Relaxed structures from a DFT study of interstitial Na in Si2ON2 (Cmc21)

They can include metastable forms and reference structures, such as a clean host or a free molecule. Learned potentials proposed many of the starting structures, and made any amorphous part.

A periodic cell (N32NaO16Si32, charge +1), relaxed in r2SCAN:
81
Lattice="8.8846 -5.5009 0 -8.8846 -5.5009 0 0 -5.5009 -9.712" pbc="T T T"
Na 0.003 -13.06 -9.605
O 0.002 -15.323 -9.508
O -4.469 -12.591 -9.462
O 4.475 -12.591 -9.459
O 0.003 -9.904 -9.478
N -2.466 -14.419 -8.958
N 2.47 -14.418 -8.96
N -6.958 -11.692 -8.954
N -1.944 -11.7 -8.974
N 1.949 -11.699 -8.974
N 6.964 -11.693 -8.953
N -2.486 -8.935 -8.955
N 2.492 -8.935 -8.957
Si -1.592 -11.821 -7.279
Si 1.597 -11.82 -7.279
Si -6.017 -9.08 -7.283
Si -2.868 -9.074 -7.283
Si 2.873 -9.073 -7.284
Si 6.021 -9.081 -7.281
Si -1.565 -6.331 -7.273
Si 1.571 -6.331 -7.274
O 0.003 -12.181 -7.158
O -4.443 -9.407 -7.065
O 4.447 -9.408 -7.064
O 0.003 -6.663 -7.024
N -2.499 -13.068 -6.53
N 2.505 -13.067 -6.53
N -6.946 -10.315 -6.532
N -1.939 -10.316 -6.531
N 1.943 -10.314 -6.532
N 6.951 -10.316 -6.531
N -2.501 -7.567 -6.53
N 2.507 -7.566 -6.53
Si -1.571 -10.17 -4.854
Si 1.574 -10.17 -4.854
Si -6.003 -7.418 -4.855
Si -2.864 -7.421 -4.857
Si 2.87 -7.42 -4.857
Si 6.009 -7.42 -4.855
Si -1.566 -4.664 -4.856
Si 1.572 -4.664 -4.857
O 0.002 -9.846 -4.613
O -4.433 -7.087 -4.605
O 4.439 -7.089 -4.604
O 0.003 -4.334 -4.6
N -1.942 -11.684 -4.109
N 1.945 -11.684 -4.109
N -6.374 -8.932 -4.109
N -2.496 -8.931 -4.101
N 2.499 -8.93 -4.102
N 6.38 -8.933 -4.107
N -1.924 -6.185 -4.106
N 1.931 -6.184 -4.106
Si -2.868 -9.083 -2.433
Si 2.872 -9.083 -2.435
Si -7.313 -6.333 -2.44
Si -1.579 -6.318 -2.437
Si 1.586 -6.318 -2.437
Si 7.316 -6.333 -2.44
Si -2.872 -3.574 -2.436
Si 2.877 -3.571 -2.437
O 0.001 -12.148 -2.182
O -4.438 -9.387 -2.169
O 4.442 -9.391 -2.171
O 0.003 -6.651 -2.114
N -1.951 -10.327 -1.677
N 1.953 -10.326 -1.678
N -6.394 -7.571 -1.677
N -2.473 -7.576 -1.663
N 2.481 -7.576 -1.663
N 6.397 -7.572 -1.677
N -1.952 -4.818 -1.679
N 1.957 -4.816 -1.68
Si -2.916 -7.423 -0.008
Si 2.922 -7.422 -0.007
Si -7.293 -4.697 -0.01
Si -1.582 -4.668 -0.011
Si 1.587 -4.667 -0.011
Si 7.296 -4.697 -0.009
Si -2.84 -1.928 -0.006
Si 2.845 -1.927 -0.006

A periodic cell (N32NaO16Si32, charge -1), relaxed in r2SCAN:
81
Lattice="8.8846 -5.5009 0 -8.8846 -5.5009 0 0 -5.5009 -9.712" pbc="T T T"
Si -7.247 -10.256 -9.703
Si -1.624 -10.26 -9.703
Si 1.562 -10.168 -9.703
Si 7.337 -10.166 -9.704
O 0.054 -15.476 -9.45
O 4.453 -12.644 -9.506
O -0.04 -9.985 -9.453
N 2.496 -14.451 -8.955
N -2.446 -14.432 -8.97
N 1.971 -11.704 -8.96
N 6.935 -11.704 -8.961
N -2.476 -8.952 -8.954
N 2.455 -8.931 -8.967
N -6.809 -11.737 -8.938
N -2.063 -11.739 -8.933
Si -1.549 -11.893 -7.326
Si 1.595 -11.851 -7.298
Na -4.429 -11.696 -7.259
Si -6.03 -9.093 -7.293
Si -2.837 -9.093 -7.293
Si 2.869 -9.115 -7.342
Si 6.03 -9.116 -7.341
Si -1.577 -6.351 -7.298
Si 1.568 -6.39 -7.328
O 0.019 -12.187 -7.056
O -4.434 -9.438 -7.057
O -0.001 -6.683 -7.054
O 4.45 -9.409 -7.05
N -2.497 -13.104 -6.529
N 2.498 -13.103 -6.523
N -6.893 -10.383 -6.532
N -1.976 -10.385 -6.53
N 1.972 -10.358 -6.526
N 6.928 -10.358 -6.527
N -2.479 -7.604 -6.523
N 2.512 -7.601 -6.531
Si -1.568 -10.225 -4.858
Si 1.59 -10.226 -4.859
Si -1.572 -4.726 -4.86
Si 1.586 -4.723 -4.859
Si -6.01 -7.473 -4.845
Si -2.856 -7.473 -4.845
Si 2.856 -7.477 -4.848
Si 6.046 -7.478 -4.846
O 4.451 -7.118 -4.692
O 0.009 -4.401 -4.651
O 0.009 -9.902 -4.648
O -4.433 -7.158 -4.626
N -1.924 -11.734 -4.093
N 1.965 -11.726 -4.098
N -6.384 -8.985 -4.104
N -2.483 -8.986 -4.104
N 2.491 -8.973 -4.095
N 6.411 -8.976 -4.095
N -1.945 -6.226 -4.098
N 1.941 -6.232 -4.093
Si -2.871 -9.134 -2.416
Si 2.866 -9.111 -2.419
Si -7.241 -6.397 -2.402
Si -1.626 -6.399 -2.401
Si 1.535 -6.362 -2.416
Si 7.367 -6.364 -2.416
Si -2.849 -3.611 -2.419
Si 2.886 -3.631 -2.414
O 4.45 -9.342 -2.236
O -8.832 -6.709 -2.191
O -0.035 -6.712 -2.191
O 4.449 -4.067 -2.247
N -1.896 -10.354 -1.677
N 1.97 -10.364 -1.675
N -6.288 -7.617 -1.686
N -2.579 -7.62 -1.687
N 2.47 -7.603 -1.673
N 6.433 -7.605 -1.672
N -1.956 -4.865 -1.675
N 1.91 -4.851 -1.676
O -4.432 -6.08 -0.329
Si -5.595 -7.352 -0.038
Si -3.274 -7.354 -0.04
Si 2.87 -7.447 -0.01
Si -2.849 -1.947 -0.009

A periodic cell (N32NaO16Si32, charge -3), relaxed in r2SCAN:
81
Lattice="8.8846 -5.5009 0 -8.8846 -5.5009 0 0 -5.5009 -9.712" pbc="T T T"
Si -1.582 -10.201 -9.683
O 0.07 -15.376 -9.453
Si -3.087 -12.963 -9.474
O 4.483 -12.617 -9.5
O 0.015 -9.884 -9.44
N -2.324 -14.518 -8.999
N 2.511 -14.426 -8.955
N 2.013 -11.661 -8.96
N 2.539 -8.9 -8.987
N -6.943 -11.686 -8.942
N -1.997 -11.657 -8.895
N 6.996 -11.726 -8.95
N -2.48 -8.932 -8.93
Si 5.697 -8.705 -7.536
Na -0.223 -14.423 -7.251
Si 1.602 -11.778 -7.297
Si -5.989 -9.068 -7.29
Si -2.847 -9.051 -7.262
Si 2.864 -9.046 -7.294
Si -1.636 -6.26 -7.251
Si 1.547 -6.327 -7.295
Si -1.595 -11.774 -7.246
O 0.019 -12.134 -7.122
O -4.43 -9.4 -7.02
O -0.028 -6.603 -7.017
O 4.375 -9.503 -6.893
N -6.964 -10.293 -6.552
N 2.466 -13.067 -6.537
N -1.93 -10.271 -6.482
N 1.887 -10.273 -6.542
N 6.854 -10.283 -6.537
N 2.47 -7.551 -6.519
N -2.524 -7.549 -6.494
N -2.317 -13.088 -6.434
Si 2.907 -7.438 -4.855
Si -1.67 -4.699 -4.885
Si 1.549 -4.697 -4.857
Si -1.595 -10.151 -4.783
Si 1.543 -10.162 -4.838
Si -6.097 -7.403 -4.831
Si -2.923 -7.423 -4.812
Si 6.099 -7.421 -4.81
O 4.483 -7.105 -4.676
O -0.041 -4.454 -4.747
O -0.017 -9.745 -4.612
O -4.511 -7.109 -4.618
N -1.93 -11.651 -4.075
N 1.841 -11.681 -4.129
N -6.427 -8.949 -4.124
N -2.544 -8.92 -4.052
N 2.525 -8.942 -4.102
N 6.382 -8.947 -4.066
N 1.97 -6.195 -4.104
N -2.022 -6.184 -4.049
O -0.081 -2.201 -2.979
Si -7.807 -6.522 -2.493
Si 7.683 -6.477 -2.463
Si 2.887 -9.14 -2.417
Si -1.638 -6.386 -2.362
Si 1.558 -6.359 -2.433
Si -2.805 -3.562 -2.392
Si 2.793 -3.554 -2.431
Si -2.872 -9.096 -2.34
O -4.505 -9.325 -2.172
O 4.484 -9.319 -2.16
O -0.018 -6.669 -2.237
N -1.958 -10.396 -1.699
N 2 -10.374 -1.693
N -6.652 -7.624 -1.691
N 2.488 -7.59 -1.677
N 1.94 -4.859 -1.681
N -2.486 -7.613 -1.569
N 6.506 -7.581 -1.647
N -1.944 -4.846 -1.634
O -4.554 -6.835 -0.277
Si 7.377 -4.75 -0.075
Si -7.249 -4.704 -0.068
Si 2.821 -1.867 -0.116
Si 2.907 -7.424 -0.022
Si 1.595 -4.654 -0.014
Si -2.805 -1.924 -0.021

A periodic cell (N32NaO16Si32, charge -2, atomic moments summing to 0.3 μB), relaxed in r2SCAN:
81
Lattice="8.8846 -5.5009 0 -8.8846 -5.5009 0 0 -5.5009 -9.712" pbc="T T T"
Si -7.239 -10.282 -9.699
Si -1.628 -10.281 -9.7
Si 1.565 -10.17 -9.704
Si 7.336 -10.17 -9.704
O 0.056 -15.485 -9.459
O 4.45 -12.652 -9.502
O -0.039 -9.977 -9.465
N 2.493 -14.46 -8.955
N -2.447 -14.449 -8.968
N 1.961 -11.713 -8.962
N 6.938 -11.711 -8.962
N -2.476 -8.958 -8.955
N 2.467 -8.952 -8.967
N -6.811 -11.754 -8.935
N -2.052 -11.753 -8.935
Si 5.986 -9.08 -7.35
Si -1.553 -11.892 -7.329
Si 1.596 -11.833 -7.295
Na -4.431 -11.68 -7.293
Si -6.033 -9.088 -7.292
Si -2.835 -9.087 -7.292
Si 2.914 -9.084 -7.349
Si 1.571 -6.392 -7.33
Si -1.579 -6.331 -7.295
O -4.434 -9.419 -7.052
O 0.02 -12.169 -7.047
O 4.451 -9.515 -6.952
O -0.004 -6.668 -7.049
N -2.473 -13.102 -6.505
N 2.495 -13.096 -6.526
N -6.889 -10.381 -6.53
N -1.977 -10.379 -6.53
N 1.971 -10.338 -6.537
N 6.93 -10.336 -6.538
N -2.479 -7.595 -6.526
N 2.491 -7.602 -6.507
Si -1.569 -10.219 -4.859
Si 1.593 -10.219 -4.872
Si -1.577 -4.717 -4.874
Si 1.586 -4.719 -4.86
Si -6.015 -7.467 -4.846
Si -2.853 -7.466 -4.846
Si 2.853 -7.476 -4.842
Si 6.049 -7.475 -4.841
O 0.01 -9.904 -4.652
O 4.451 -7.127 -4.683
O 0.007 -4.404 -4.654
O -4.434 -7.161 -4.634
N -1.935 -11.722 -4.087
N 1.964 -11.717 -4.103
N -6.399 -8.975 -4.108
N -2.469 -8.974 -4.108
N 2.486 -8.971 -4.088
N 6.416 -8.971 -4.088
N -1.948 -6.215 -4.103
N 1.952 -6.223 -4.087
Si -2.876 -9.118 -2.414
Si 2.863 -9.115 -2.416
Si -7.242 -6.4 -2.402
Si -1.626 -6.399 -2.402
Si 1.545 -6.355 -2.414
Si 7.356 -6.355 -2.413
Si -2.846 -3.614 -2.416
Si 2.892 -3.618 -2.414
O 4.45 -4.093 -2.339
O 0.043 -12.194 -2.2
O 4.45 -9.334 -2.237
O -0.027 -6.694 -2.202
N -1.909 -10.352 -1.675
N 1.967 -10.364 -1.675
N -6.311 -7.621 -1.69
N -2.556 -7.62 -1.69
N 2.47 -7.604 -1.67
N 6.43 -7.604 -1.67
N -1.951 -4.863 -1.675
N 1.925 -4.852 -1.675
O -4.432 -6.075 -0.345
Si 2.864 -7.454 -0.006
Si -5.531 -7.413 -0.016
Si -3.334 -7.413 -0.014
Si -2.849 -1.952 -0.005

A periodic cell (N32NaO16Si32, atomic moments summing to 0.4 μB), relaxed in r2SCAN:
81
Lattice="8.8846 -5.5009 0 -8.8846 -5.5009 0 0 -5.5009 -9.712" pbc="T T T"
O 0.004 -15.395 -9.466
O 4.451 -12.66 -9.481
O 0.014 -9.893 -9.467
O -4.433 -12.256 -9.051
N -2.501 -14.454 -8.954
N 2.487 -14.469 -8.984
N -6.937 -11.76 -9.011
N -1.93 -11.757 -9.01
N 1.968 -11.707 -8.978
N 6.932 -11.704 -8.978
N -2.469 -8.966 -8.984
N 2.52 -8.956 -8.955
Si -1.533 -11.877 -7.352
Si 1.55 -6.378 -7.353
Si 1.597 -11.848 -7.311
Si -6.03 -9.084 -7.321
Si -2.839 -9.082 -7.321
Si 2.873 -9.111 -7.3
Si 6.03 -9.109 -7.299
Si -1.581 -6.346 -7.311
O 0.027 -12.167 -7.052
O -4.434 -9.402 -7.083
O -0.011 -6.668 -7.054
O 4.451 -9.374 -7.013
Na -4.434 -11.625 -6.908
N -6.878 -10.384 -6.56
N -1.991 -10.381 -6.559
N -2.474 -13.09 -6.543
N 2.497 -13.098 -6.547
N 1.974 -10.355 -6.538
N 6.929 -10.353 -6.538
N -2.482 -7.595 -6.547
N 2.491 -7.591 -6.544
Si -1.569 -10.208 -4.885
Si 1.584 -10.217 -4.872
Si -6.012 -7.456 -4.871
Si -2.857 -7.454 -4.87
Si 2.846 -7.468 -4.857
Si 6.055 -7.466 -4.856
Si -1.566 -4.714 -4.872
Si 1.587 -4.71 -4.886
O 0.007 -9.886 -4.677
O 4.451 -7.112 -4.726
O 0.011 -4.386 -4.676
O -4.435 -7.141 -4.645
N -1.937 -11.71 -4.108
N 1.953 -11.716 -4.117
N -6.399 -8.962 -4.129
N -2.468 -8.96 -4.128
N 2.502 -8.969 -4.11
N 6.402 -8.967 -4.11
N -1.938 -6.213 -4.116
N 1.954 -6.211 -4.109
Si -2.879 -9.108 -2.453
Si 2.895 -3.609 -2.454
Si 2.872 -9.111 -2.433
Si -7.289 -6.37 -2.435
Si -1.58 -6.368 -2.435
Si 1.571 -6.345 -2.432
Si 7.33 -6.343 -2.431
Si -2.855 -3.608 -2.433
O -4.434 -9.548 -2.342
O 0.015 -12.185 -2.196
O 4.451 -9.422 -2.203
O 0 -6.685 -2.199
N -1.93 -10.331 -1.687
N 1.948 -10.349 -1.692
N -6.317 -7.585 -1.71
N -2.552 -7.583 -1.71
N 2.505 -7.592 -1.695
N 6.396 -7.59 -1.695
N -1.93 -4.845 -1.692
N 1.947 -4.833 -1.687
Si -3.062 -7.477 -0.031
Si 2.874 -7.456 -0.024
Si -7.312 -4.739 -0.018
Si -1.555 -4.737 -0.018
Si 1.595 -4.681 -0.01
Si 7.307 -4.679 -0.009
Si -2.857 -1.953 -0.023
Si 3.081 -1.979 -0.031

A periodic cell (N32NaO16Si32, charge -5), relaxed in r2SCAN:
81
Lattice="8.8846 -5.5009 0 -8.8846 -5.5009 0 0 -5.5009 -9.712" pbc="T T T"
Si -2.956 -13.061 -9.49
O 4.425 -12.725 -9.513
O 0.028 -9.876 -9.503
N -1.833 -14.444 -8.997
N 2.273 -14.449 -8.953
N -6.968 -11.759 -9.005
N 1.999 -11.667 -8.97
N 7.004 -11.686 -9.008
N -2.441 -8.888 -8.972
N 2.579 -8.922 -9.018
N -1.998 -11.625 -8.93
O 0.231 -4.983 -8.026
Si 5.928 -8.858 -7.593
Si 1.32 -6.21 -7.384
Si 1.602 -11.753 -7.307
Si -1.627 -11.726 -7.282
Si -6.069 -9.101 -7.328
Si -2.872 -8.972 -7.319
Si 2.896 -8.991 -7.316
Si -1.479 -6.211 -7.326
O -4.464 -9.298 -7.194
O -0.001 -11.995 -7.1
O 4.435 -9.412 -6.987
Na -0.172 -14.223 -6.917
O -0.073 -6.94 -6.779
N 1.962 -10.266 -6.557
N 6.832 -10.266 -6.552
N -2.568 -7.471 -6.56
N 2.441 -7.517 -6.574
N -2.333 -13.056 -6.478
N 2.385 -13.089 -6.537
N -6.787 -10.375 -6.454
N -2.012 -10.233 -6.516
Si 1.546 -10.152 -4.872
Si -2.935 -7.398 -4.884
Si 2.864 -7.434 -4.92
Si 6.067 -7.405 -4.853
Si -1.678 -4.689 -4.905
Si 1.588 -4.724 -4.855
Si -1.62 -10.134 -4.832
Si -6.126 -7.406 -4.842
O -0.03 -4.458 -4.796
O -0.031 -9.761 -4.697
O -4.531 -7.108 -4.658
O 4.455 -7.114 -4.698
N 1.839 -11.664 -4.144
N -1.949 -11.637 -4.117
N -6.444 -8.941 -4.112
N -2.549 -8.891 -4.096
N 2.49 -8.931 -4.11
N 6.381 -8.926 -4.092
N -2.046 -6.167 -4.071
N 1.962 -6.21 -4.081
O -0.068 -2.148 -2.967
Si -7.776 -6.447 -2.462
Si 7.674 -6.434 -2.478
Si 2.806 -9.177 -2.405
Si -2.853 -9.1 -2.374
Si -1.662 -6.363 -2.384
Si 1.554 -6.363 -2.428
Si -2.857 -3.535 -2.418
Si 2.805 -3.542 -2.437
O -4.488 -9.33 -2.208
O 4.434 -9.331 -2.205
O -0.04 -6.613 -2.241
N -1.932 -10.371 -1.739
N 1.903 -10.395 -1.688
N -6.598 -7.601 -1.716
N 2.432 -7.618 -1.673
N 6.449 -7.546 -1.691
N 1.964 -4.861 -1.689
N -1.977 -4.819 -1.666
N -2.484 -7.613 -1.602
Si -1.142 -10.262 -0.163
O -4.485 -6.891 -0.183
Si 2.865 -1.859 -0.125
Si 2.821 -7.504 -0.01
Si -7.694 -4.805 -0.004
Si -1.581 -4.671 -0.004
Si 1.621 -4.651 -0.023
Si -2.824 -1.877 -0.046

A periodic cell (N32NaO16Si32, charge -4, atomic moments summing to 0.4 μB), relaxed in r2SCAN:
81
Lattice="8.8846 -5.5009 0 -8.8846 -5.5009 0 0 -5.5009 -9.712" pbc="T T T"
Si -2.866 -13.024 -9.599
O 4.412 -12.73 -9.5
O 0.012 -9.877 -9.511
N -2.099 -14.485 -9.02
N -6.953 -11.724 -8.994
N 1.985 -11.663 -8.97
N 6.992 -11.695 -9.016
N -1.977 -11.643 -8.958
N -2.458 -8.901 -8.987
N 2.514 -8.92 -9.001
N 2.242 -14.436 -8.942
O 0.182 -4.982 -8.019
Si 6.006 -8.964 -7.459
Si 1.333 -6.205 -7.372
Si -1.624 -11.735 -7.295
Si 1.604 -11.747 -7.305
Si -6.07 -9.089 -7.326
Si -2.876 -8.973 -7.33
Si 2.871 -8.985 -7.317
Si -1.439 -6.222 -7.35
O -4.469 -9.292 -7.196
O -0.004 -12.001 -7.107
O 4.442 -9.371 -7.089
Na -0.065 -14.217 -6.816
O -0.052 -6.952 -6.777
N -2.549 -7.472 -6.579
N 2.455 -7.508 -6.569
N -2.338 -13.071 -6.491
N 2.38 -13.081 -6.53
N -6.807 -10.355 -6.453
N 1.979 -10.268 -6.546
N 6.852 -10.274 -6.543
N -2.021 -10.249 -6.536
Si -1.613 -10.136 -4.851
Si 1.548 -10.145 -4.864
Si -2.928 -7.398 -4.906
Si 2.872 -7.427 -4.913
Si -1.655 -4.691 -4.885
Si -6.117 -7.39 -4.838
Si 6.071 -7.4 -4.848
Si 1.607 -4.712 -4.842
O -0.019 -4.45 -4.781
O -0.03 -9.752 -4.716
O -4.519 -7.089 -4.674
O 4.465 -7.113 -4.7
N 1.845 -11.653 -4.13
N -1.923 -11.644 -4.135
N -6.436 -8.923 -4.104
N -2.552 -8.894 -4.118
N 2.49 -8.922 -4.107
N 6.38 -8.93 -4.101
N -2.026 -6.173 -4.089
N 1.981 -6.197 -4.078
O -0.051 -2.149 -2.931
Si 7.674 -6.439 -2.48
Si 2.798 -9.165 -2.4
Si -2.862 -9.102 -2.407
Si -7.768 -6.431 -2.448
Si -1.631 -6.347 -2.416
Si 1.572 -6.349 -2.428
Si -2.873 -3.535 -2.425
Si 2.808 -3.522 -2.429
O 4.424 -9.352 -2.203
O -4.485 -9.304 -2.204
O -0.024 -6.604 -2.244
N -1.958 -10.373 -1.767
N 1.873 -10.37 -1.677
N -6.561 -7.567 -1.702
N 2.439 -7.606 -1.67
N 6.434 -7.546 -1.7
N -1.981 -4.821 -1.683
N 1.964 -4.842 -1.688
N -2.464 -7.599 -1.63
Si -1.193 -10.283 -0.197
Si -2.845 -1.885 -0.054
Si 2.835 -1.882 -0.088
Si 2.809 -7.499 -0.005
O -4.46 -7.094 -0.008
Si -7.72 -4.783 0.001
Si -1.583 -4.661 -0.025
Si 1.601 -4.657 -0.026

A periodic cell (N32NaO16Si32, charge -1), relaxed in r2SCAN:
81
Lattice="8.8846 -5.5009 0 -8.8846 -5.5009 0 0 -5.5009 -9.712" pbc="T T T"
Si -2.844 -12.991 -9.695
Si 2.812 -7.49 -9.695
O 0.005 -15.391 -9.536
O -4.457 -12.657 -9.543
O 4.427 -12.619 -9.545
O -0.036 -9.89 -9.534
N 2.492 -14.458 -8.978
N -6.937 -11.709 -8.953
N -1.979 -11.709 -8.954
N 1.922 -11.709 -8.961
N 6.932 -11.709 -8.962
N -2.524 -8.958 -8.978
N -2.486 -14.48 -8.944
N 2.455 -8.978 -8.943
Si 1.582 -11.888 -7.264
Si -1.581 -11.839 -7.282
Si -6.027 -9.079 -7.282
Si -2.889 -9.079 -7.282
Si 2.842 -9.114 -7.277
Si 6.01 -9.114 -7.278
Si -1.614 -6.387 -7.265
Si 1.55 -6.338 -7.281
O -0.014 -12.174 -7.058
O -4.458 -9.481 -7.099
O 4.426 -9.414 -7.058
O -0.018 -6.671 -7.06
N -2.515 -13.09 -6.547
N 2.495 -13.104 -6.528
N -6.964 -10.332 -6.543
N -1.951 -10.332 -6.544
N 1.926 -10.349 -6.536
N 6.926 -10.349 -6.536
N -2.527 -7.603 -6.528
N 2.482 -7.588 -6.545
Si -1.606 -10.155 -4.866
Si 1.576 -10.239 -4.861
Si 2.847 -7.434 -4.876
Si 6.008 -7.434 -4.876
Si -1.609 -4.74 -4.862
Si 1.574 -4.656 -4.865
Si -5.62 -7.427 -4.813
Si -3.297 -7.425 -4.815
O -0.006 -9.934 -4.597
O 4.428 -7.151 -4.627
O -0.026 -4.439 -4.599
N -1.977 -11.689 -4.126
N 2.083 -11.704 -4.12
N -6.344 -8.956 -4.132
N -2.575 -8.957 -4.132
N 2.448 -8.936 -4.119
N 6.407 -8.936 -4.12
N -2.117 -6.203 -4.118
N 1.949 -6.189 -4.124
O -4.461 -7.348 -3.437
Si -2.946 -9.085 -2.462
Si 2.819 -9.048 -2.459
Si -7.292 -6.37 -2.489
Si -1.623 -6.37 -2.489
Si 1.547 -6.309 -2.464
Si 7.308 -6.31 -2.465
Si 2.915 -3.584 -2.463
Si -2.85 -3.545 -2.46
O 0.008 -12.114 -2.271
O -0.039 -6.614 -2.273
O 4.427 -9.308 -2.238
O 4.426 -4.042 -2.032
Na -4.453 -5.971 -1.812
N 2.031 -10.375 -1.678
N -1.962 -10.324 -1.697
N 2.419 -7.577 -1.679
N 6.434 -7.577 -1.68
N -2.063 -4.873 -1.678
N 1.93 -4.823 -1.696
N -6.453 -7.615 -1.642
N -2.464 -7.615 -1.643
Si 2.841 -7.439 -0.011
Si -7.299 -4.704 -0.013
Si -1.616 -4.704 -0.014
Si 1.548 -4.712 -0.026
Si 7.305 -4.713 -0.027
Si -2.873 -1.939 -0.011

A periodic cell (N32NaO16Si32, charge -2, atomic moments summing to 0.3 μB), relaxed in r2SCAN:
81
Lattice="8.8846 -5.5009 0 -8.8846 -5.5009 0 0 -5.5009 -9.712" pbc="T T T"
O 0.041 -9.9 -9.68
O 0.004 -15.407 -9.548
O 4.47 -12.675 -9.486
O -4.41 -12.289 -9.259
N 2.482 -14.463 -8.967
N -2.436 -14.415 -8.952
N -6.886 -11.744 -8.999
N -1.912 -11.744 -9.039
N 1.994 -11.705 -8.953
N 6.95 -11.682 -9.012
N -2.433 -8.96 -9.015
N 2.36 -8.904 -8.858
Si -1.566 -11.858 -7.369
Si 1.595 -11.858 -7.287
Si -6.001 -9.103 -7.3
Si -2.829 -9.089 -7.342
Si 2.866 -9.096 -7.271
Si 6.042 -9.087 -7.319
Si 1.634 -6.366 -7.346
Si -1.525 -6.331 -7.348
O 0.011 -12.163 -7.084
O -4.41 -9.379 -7.104
O 4.461 -9.417 -7.077
O 0.042 -6.651 -7.089
N -2.475 -13.082 -6.556
N -1.921 -10.344 -6.598
N 6.989 -10.327 -6.56
N -2.439 -7.578 -6.606
N 2.477 -13.114 -6.53
N -6.888 -10.362 -6.539
N 1.979 -10.363 -6.511
N 2.514 -7.593 -6.506
Si -1.591 -10.167 -4.909
Si 1.574 -10.21 -4.858
Si 2.884 -7.452 -4.854
Si -2.854 -7.426 -4.929
Si 6.047 -7.442 -4.894
Si -1.505 -4.707 -4.891
Si -5.969 -7.454 -4.849
O -4.411 -6.965 -4.828
Si 1.695 -4.675 -4.848
O -0.004 -9.878 -4.649
O 4.471 -7.202 -4.611
O 0.076 -4.355 -4.576
N -1.957 -11.68 -4.151
N -2.53 -8.936 -4.21
N -1.887 -6.213 -4.152
N 1.957 -11.709 -4.107
N -6.279 -8.953 -4.092
N 2.481 -8.955 -4.104
N 6.464 -8.949 -4.133
N 2.009 -6.196 -4.1
Si -3.248 -9.08 -2.567
Si -1.554 -6.395 -2.461
Si 7.242 -6.247 -2.464
Si -2.87 -3.598 -2.477
Si 2.861 -9.096 -2.439
Si -7.295 -6.337 -2.429
Si 1.674 -6.281 -2.418
Si 3.421 -3.535 -2.352
O -0.042 -12.104 -2.255
Na 0.235 -3.418 -2.313
O 4.448 -9.425 -2.245
O 0.063 -6.546 -2.216
N -2.072 -10.281 -1.718
N 1.949 -10.324 -1.691
N -6.468 -7.599 -1.7
N -2.511 -7.592 -1.737
N 2.518 -7.59 -1.677
N 6.414 -7.59 -1.723
N -1.914 -4.825 -1.748
N 2.142 -4.809 -1.669
O 4.238 -3.309 -0.743
Si -3.016 -7.494 -0.09
Si -1.554 -4.746 -0.056
Si 7.288 -4.648 -0.078
Si 3.09 -2.076 -0.088
Si 2.884 -7.463 -0.005
Si -7.293 -4.751 -0.006
Si 1.668 -4.686 -0.018
Si -2.834 -1.943 -0.04

A periodic cell (N32NaO16Si32, charge -3), relaxed in r2SCAN:
81
Lattice="8.8846 -5.5009 0 -8.8846 -5.5009 0 0 -5.5009 -9.712" pbc="T T T"
Si -7.314 -10.163 -9.683
Si -1.616 -10.14 -9.699
Si 1.56 -10.114 -9.7
Si 2.838 -7.357 -9.674
O -0.027 -15.369 -9.495
O -4.45 -12.578 -9.473
O 4.384 -12.589 -9.504
O -0.033 -9.824 -9.471
N -2.484 -14.369 -8.965
N 2.456 -14.351 -8.991
N 6.784 -11.592 -9
N -2.518 -8.87 -8.955
N -6.929 -11.632 -8.914
N -1.981 -11.642 -8.927
N 1.927 -11.623 -8.945
N 2.492 -8.888 -8.931
O -0.099 -6.991 -7.613
Si -1.562 -6.328 -7.358
Si -1.596 -11.802 -7.278
Si 1.573 -11.763 -7.283
Si 6.093 -9.11 -7.274
Si -6.049 -8.983 -7.324
Si -2.876 -9.007 -7.295
Si 2.907 -9.03 -7.272
Si 1.379 -6.333 -7.153
O -0.012 -12.042 -7.025
O 4.489 -9.396 -7.045
O -4.455 -9.317 -7.034
N -6.854 -10.262 -6.632
N 7.063 -10.327 -6.562
N -2.451 -13.078 -6.519
N 2.472 -12.997 -6.538
N -2.016 -10.295 -6.522
N 1.957 -10.267 -6.521
N 2.52 -7.55 -6.517
N -2.523 -7.521 -6.543
Si 1.039 -5.088 -5.227
Na -4.761 -10.335 -4.866
Si -1.602 -10.129 -4.86
Si 1.558 -10.135 -4.857
Si -2.914 -7.345 -4.876
Si 6.096 -7.498 -4.841
Si -6.098 -7.434 -4.829
Si 2.847 -7.424 -4.84
Si -1.139 -4.727 -4.781
O -4.5 -7.064 -4.666
O -0.032 -9.797 -4.649
O 4.487 -7.17 -4.635
N -1.978 -11.644 -4.11
N 1.901 -11.633 -4.094
N -6.47 -8.881 -4.085
N -2.593 -8.921 -4.143
N 2.462 -8.916 -4.09
N 6.588 -8.944 -4.078
N -1.958 -6.193 -4.132
N 2.035 -6.127 -4.1
O -0.137 -5.061 -3.124
Si -1.376 -6.198 -2.486
Si 1.332 -6.142 -2.509
Si 2.782 -3.519 -2.459
Si -2.909 -8.976 -2.431
Si 2.837 -8.976 -2.413
Si -7.317 -6.27 -2.41
Si 7.28 -6.278 -2.429
Si -2.843 -3.58 -2.45
O 4.433 -9.304 -2.289
O -0.025 -12.058 -2.184
O -4.486 -9.346 -2.239
O -0.002 -6.989 -1.904
N -1.992 -10.26 -1.706
N 1.956 -10.264 -1.657
N -2.516 -7.486 -1.712
N 2.478 -7.454 -1.734
N 6.376 -7.539 -1.689
N -6.427 -7.514 -1.636
N -2.096 -4.834 -1.582
N 1.968 -4.769 -1.611
Si 2.798 -7.351 -0.078
Si -2.874 -7.371 -0.047
Si 7.273 -4.624 -0.027
Si -2.927 -1.874 -0.031
